Relaxed structures: RuNiSi

The amount of Pt in RuNiSi was varied, by putting it in place of one Ru atom (next to 5 Ni, 3 Ru and 6 Si) in cells of 36, 18 and 12 atoms. In each cell the atoms and the lattice relaxed.

RuNiSi (P3m1), relaxed in r2SCAN+rVV10:
{"group": "P3m1", "cell": {"a": 4.006, "c": 5.058}, "sites": [["Ni", "1b", "1/3", "2/3", 0.8048], ["Ni", "1c", "2/3", "1/3", 0.9928], ["Ru", "1a", 0, 0, 0.1884], ["Ru", "1c", "2/3", "1/3", 0.5074], ["Si", "1a", 0, 0, 0.706], ["Si", "1b", "1/3", "2/3", 0.3005]]}

RuNiSi (P3m1), relaxed in HSE06:
{"group": "P3m1", "cell": {"a": 3.999, "c": 5.06}, "sites": [["Ni", "1b", "1/3", "2/3", 0.8044], ["Ni", "1c", "2/3", "1/3", 0.9938], ["Ru", "1a", 0, 0, 0.1884], ["Ru", "1c", "2/3", "1/3", 0.5084], ["Si", "1a", 0, 0, 0.7045], ["Si", "1b", "1/3", "2/3", 0.3005]]}

Pt substituting for Ru (next to 5 Ni, 3 Ru and 6 Si) in RuNiSi (P3m1), 8.33% Pt, relaxed in r2SCAN:
{"group": "P31m", "cell": {"a": 6.961, "c": 10.188}, "sites": [["Ni", "1a", 0, 0, 0.5011], ["Ni", "1a", 0, 0, 0.9924], ["Ni", "2b", "1/3", "2/3", 0.4968], ["Ni", "2b", "1/3", "2/3", 0.9972], ["Ni", "3c", 0, 0.6664, 0.901], ["Ni", "3c", 0, 0.6713, 0.3995], ["Pt", "1a", 0, 0, 0.2554], ["Ru", "1a", 0, 0, 0.7537], ["Ru", "2b", "1/3", "2/3", 0.2533], ["Ru", "2b", "1/3", "2/3", 0.754], ["Ru", "3c", 0, 0.3231, 0.0948], ["Ru", "3c", 0, 0.3327, 0.5973], ["Si", "3c", 0, 0.3346, 0.8543], ["Si", "3c", 0, 0.3421, 0.3578], ["Si", "3c", 0, 0.6533, 0.1445], ["Si", "3c", 0, 0.6661, 0.6491]]}

Pt substituting for Ru (next to 5 Ni, 3 Ru and 6 Si) in RuNiSi (P3m1), 8.33% Pt, relaxed in PBEsol:
{"group": "P31m", "cell": {"a": 6.952, "c": 10.161}, "sites": [["Ni", "1a", 0, 0, 0.5013], ["Ni", "1a", 0, 0, 0.9928], ["Ni", "2b", "1/3", "2/3", 0.4971], ["Ni", "2b", "1/3", "2/3", 0.9974], ["Ni", "3c", 0, 0.6667, 0.9003], ["Ni", "3c", 0, 0.6718, 0.3986], ["Pt", "1a", 0, 0, 0.2551], ["Ru", "1a", 0, 0, 0.7534], ["Ru", "2b", "1/3", "2/3", 0.253], ["Ru", "2b", "1/3", "2/3", 0.7537], ["Ru", "3c", 0, 0.323, 0.0957], ["Ru", "3c", 0, 0.3327, 0.5983], ["Si", "3c", 0, 0.3348, 0.8549], ["Si", "3c", 0, 0.3423, 0.3583], ["Si", "3c", 0, 0.6535, 0.1441], ["Si", "3c", 0, 0.6661, 0.6483]]}

Pt substituting for Ru (next to 5 Ni, 3 Ru and 6 Si) in RuNiSi (P3m1), 8.33% Pt, relaxed in r2SCAN+rVV10:
{"group": "P31m", "cell": {"a": 6.948, "c": 10.156}, "sites": [["Ni", "1a", 0, 0, 0.5009], ["Ni", "1a", 0, 0, 0.9925], ["Ni", "2b", "1/3", "2/3", 0.4968], ["Ni", "2b", "1/3", "2/3", 0.9972], ["Ni", "3c", 0, 0.6663, 0.9013], ["Ni", "3c", 0, 0.6712, 0.4], ["Pt", "1a", 0, 0, 0.2553], ["Ru", "1a", 0, 0, 0.7536], ["Ru", "2b", "1/3", "2/3", 0.2533], ["Ru", "2b", "1/3", "2/3", 0.754], ["Ru", "3c", 0, 0.3232, 0.0947], ["Ru", "3c", 0, 0.3327, 0.5969], ["Si", "3c", 0, 0.3346, 0.854], ["Si", "3c", 0, 0.3419, 0.3574], ["Si", "3c", 0, 0.6536, 0.1448], ["Si", "3c", 0, 0.6661, 0.6492]]}

Pt substituting for Ru (next to 5 Ni, 3 Ru and 6 Si) in RuNiSi (P3m1), 8.33% Pt, relaxed in HSE06:
{"group": "P31m", "cell": {"a": 6.937, "c": 10.155}, "sites": [["Ni", "1a", 0, 0, 0.5014], ["Ni", "1a", 0, 0, 0.9928], ["Ni", "2b", "1/3", "2/3", 0.4973], ["Ni", "2b", "1/3", "2/3", 0.9977], ["Ni", "3c", 0, 0.6658, 0.9012], ["Ni", "3c", 0, 0.6708, 0.4], ["Pt", "1a", 0, 0, 0.2554], ["Ru", "1a", 0, 0, 0.7543], ["Ru", "2b", "1/3", "2/3", 0.2537], ["Ru", "2b", "1/3", "2/3", 0.7544], ["Ru", "3c", 0, 0.3238, 0.0945], ["Ru", "3c", 0, 0.3322, 0.5967], ["Si", "3c", 0, 0.3345, 0.8535], ["Si", "3c", 0, 0.3424, 0.3561], ["Si", "3c", 0, 0.6537, 0.145], ["Si", "3c", 0, 0.6656, 0.6495]]}

Pt substituting for Ru (next to 5 Ni, 3 Ru and 6 Si) in RuNiSi (P3m1), 16.7% Pt, relaxed in r2SCAN:
18
Lattice="4.0255 0 -5.1103 -2.0127 -3.4862 -5.1103 -2.0127 3.4862 -5.1103" pbc="T T T"
Si 0.046 0.038 -13.883
Ru -0.071 -0.032 -11.218
Ni 2.013 -1.162 -10.197
Ni -2.013 -1.162 -10.149
Ni -0.002 -2.358 -9.187
Ni -1.982 1.178 -9.187
Ni 1.984 1.181 -9.187
Si 0.01 -0.059 -8.773
Ru -2.013 -1.162 -7.694
Ru 2.013 -1.162 -7.709
Pt 0 2.324 -7.734
Si -0.007 -2.226 -6.572
Si -2.094 1.107 -6.572
Si 2.101 1.119 -6.572
Ru 0.008 0.077 -6.107
Ni 2.013 -1.162 -5.132
Si -0.056 0.021 -3.663
Ru 0.063 -0.046 -0.997

Pt substituting for Ru (next to 5 Ni, 3 Ru and 6 Si) in RuNiSi (P3m1), 16.7% Pt, relaxed in PBEsol:
18
Lattice="4.0203 0 -5.0947 -2.0101 -3.4817 -5.0947 -2.0101 3.4817 -5.0947" pbc="T T T"
Si 0.046 0.04 -13.845
Ru -0.071 -0.03 -11.195
Ni 2.01 -1.161 -10.169
Ni -2.01 -1.161 -10.123
Ni -0.005 -2.358 -9.148
Ni -1.976 1.175 -9.148
Ni 1.981 1.183 -9.148
Si 0.012 -0.06 -8.75
Ru -2.01 -1.161 -7.668
Ru 2.01 -1.161 -7.682
Pt 0 2.321 -7.706
Si -0.008 -2.226 -6.547
Si -2.089 1.106 -6.547
Si 2.097 1.12 -6.547
Ru 0.009 0.077 -6.1
Ni 2.01 -1.161 -5.117
Si -0.058 0.02 -3.656
Ru 0.062 -0.046 -1.005

Pt substituting for Ru (next to 5 Ni, 3 Ru and 6 Si) in RuNiSi (P3m1), 16.7% Pt, relaxed in r2SCAN+rVV10:
18
Lattice="4.0176 0 -5.0936 -2.0088 -3.4793 -5.0936 -2.0088 3.4793 -5.0936" pbc="T T T"
Si 0.045 0.038 -13.834
Ru -0.07 -0.031 -11.179
Ni 2.009 -1.16 -10.164
Ni -2.009 -1.16 -10.118
Ni -0.002 -2.353 -9.16
Ni -1.979 1.175 -9.16
Ni 1.981 1.178 -9.16
Si 0.01 -0.058 -8.74
Ru -2.009 -1.16 -7.67
Ru 2.009 -1.16 -7.683
Pt 0 2.32 -7.706
Si -0.007 -2.224 -6.554
Si -2.088 1.106 -6.554
Si 2.095 1.118 -6.554
Ru 0.008 0.076 -6.085
Ni 2.009 -1.16 -5.114
Si -0.055 0.02 -3.647
Ru 0.062 -0.045 -0.992

Pt substituting for Ru (next to 5 Ni, 3 Ru and 6 Si) in RuNiSi (P3m1), 16.7% Pt, relaxed in HSE06:
18
Lattice="4.0128 0 -5.0908 -2.0064 -3.4751 -5.0908 -2.0064 3.4751 -5.0908" pbc="T T T"
Si 0.052 0.037 -13.818
Ru -0.063 -0.03 -11.169
Ni 2.006 -1.158 -10.162
Ni -2.006 -1.158 -10.12
Ni 0.004 -2.352 -9.156
Ni -1.978 1.18 -9.156
Ni 1.974 1.172 -9.156
Si 0.006 -0.063 -8.727
Ru -2.006 -1.158 -7.674
Ru 2.006 -1.158 -7.682
Pt 0 2.317 -7.697
Si -0.005 -2.223 -6.554
Si -2.085 1.108 -6.554
Si 2.09 1.116 -6.554
Ru 0.005 0.069 -6.078
Ni 2.006 -1.158 -5.114
Si -0.058 0.026 -3.636
Ru 0.057 -0.039 -0.988

Pt substituting for Ru (next to 5 Ni, 3 Ru and 6 Si) in RuNiSi (P3m1), 25% Pt, relaxed in r2SCAN:
12
Lattice="4.0254 0 0 -2.0127 -3.4861 0 0 0 -10.3226" pbc="T T T"
Ni 2.013 -1.162 -10.243
Ni 0 -2.324 -9.299
Si 0 0 -8.84
Ru 2.013 -1.162 -7.785
Si 0 -2.324 -6.689
Ru 0 0 -6.279
Ni 2.013 -1.162 -5.155
Ni 0 -2.324 -3.988
Si 0 0 -3.892
Pt 2.013 -1.162 -2.585
Si 0 -2.324 -1.405
Ru 0 0 -0.937

Pt substituting for Ru (next to 5 Ni, 3 Ru and 6 Si) in RuNiSi (P3m1), 25% Pt, relaxed in PBEsol:
12
Lattice="4.0218 0 0 -2.0109 -3.483 0 0 0 -10.2683" pbc="T T T"
Ni 2.011 -1.161 -10.198
Ni 0 -2.322 -9.24
Si 0 0 -8.797
Ru 2.011 -1.161 -7.739
Si 0 -2.322 -6.634
Ru 0 0 -6.246
Ni 2.011 -1.161 -5.134
Ni 0 -2.322 -3.978
Si 0 0 -3.849
Pt 2.011 -1.161 -2.579
Si 0 -2.322 -1.392
Ru 0 0 -0.96

Pt substituting for Ru (next to 5 Ni, 3 Ru and 6 Si) in RuNiSi (P3m1), 25% Pt, relaxed in r2SCAN+rVV10:
12
Lattice="4.0183 0 0 -2.0092 -3.48 0 0 0 -10.2732" pbc="T T T"
Ni 2.009 -1.16 -10.2
Ni 0 -2.32 -9.253
Si 0 0 -8.792
Ru 2.009 -1.16 -7.746
Si 0 -2.32 -6.654
Ru 0 0 -6.234
Ni 2.009 -1.16 -5.134
Ni 0 -2.32 -3.993
Si 0 0 -3.846
Pt 2.009 -1.16 -2.582
Si 0 -2.32 -1.396
Ru 0 0 -0.945

Pt substituting for Ru (next to 5 Ni, 3 Ru and 6 Si) in RuNiSi (P3m1), 25% Pt, relaxed in HSE06:
12
Lattice="4.0143 0 0 -2.0071 -3.4765 0 0 0 -10.2746" pbc="T T T"
Ni 2.007 -1.159 -10.203
Ni 0 -2.318 -9.253
Si 0 0 -8.789
Ru 2.007 -1.159 -7.746
Si 0 -2.318 -6.664
Ru 0 0 -6.245
Ni 2.007 -1.159 -5.142
Ni 0 -2.318 -3.979
Si 0 0 -3.864
Pt 2.007 -1.159 -2.578
Si 0 -2.318 -1.392
Ru 0 0 -0.929
